Monoclinic Ga2AlBN2P2 from first principles

Ga2AlBN2P2 was modelled from GaAlNP (Pmn21; itself made from GaN by substitution) by replacing 50% of the Al by B in an ordered pattern.

r2SCAN: meta-GGA DFT (VASP), gave the structure
PBEsol: plane-wave DFT (VASP), relaxed for itself
PET-OMat-S: machine-learned potential, relaxed for itself

Computing times, on virtual CPUs of a shared Intel Xeon server
Method | k-points | One run
r2SCAN (VASP) | 7×4×4 | not given
PBEsol (VASP) | 7×4×4 | not given
SCAN (GPAW) | 7×4×4 | 3.9 min on 2 CPUs
HSE06 (PySCF) | 4×2×3 | not given
PET-OMat-S | n/a | under 1 s on 1 CPU
One run is the wall time to compute the 8-atom cell from scratch, at fixed geometry with those k-points, plus any analysis of its bands, orbitals and charges, which differs between methods.

The formation energy's elemental references include orthorhombic P.

The crystal is monoclinic, Pm (No. 6), with a = 5.567 Å, b = 3.340 Å, c = 5.811 Å, β = 90.7°. Its sites are N 1b (0.395, 1/2, 0.432), 1a (0.896, 0, 0.602); B 1a (0.973, 0, 0.865); Al 1b (0.471, 1/2, 0.124); P 1a (0.324, 0, 0.908), 1b (0.878, 1/2, 0.048); Ga 1b (0.032, 1/2, 0.444), 1a (0.532, 0, 0.575).

Band gap (eV): r2SCAN gives 0.31, PBEsol gives 0.00
Formation energy (eV/atom): r2SCAN gives −0.475, PBEsol gives −0.413, PET-OMat-S gives −0.382
Volume per atom (Å³): r2SCAN gives 13.51, PBEsol gives 13.41, PET-OMat-S gives 13.81
Bulk modulus (GPa): r2SCAN gives 141, PBEsol gives 135, PET-OMat-S gives 123

In r2SCAN the valence edge is mainly P p.

At 0 K, PBEsol finds no imaginary vibration at the zone centre. Its r2SCAN energy of mixing from GaAlNP and GaBNP in the Pmn21 structure is +67 meV/atom.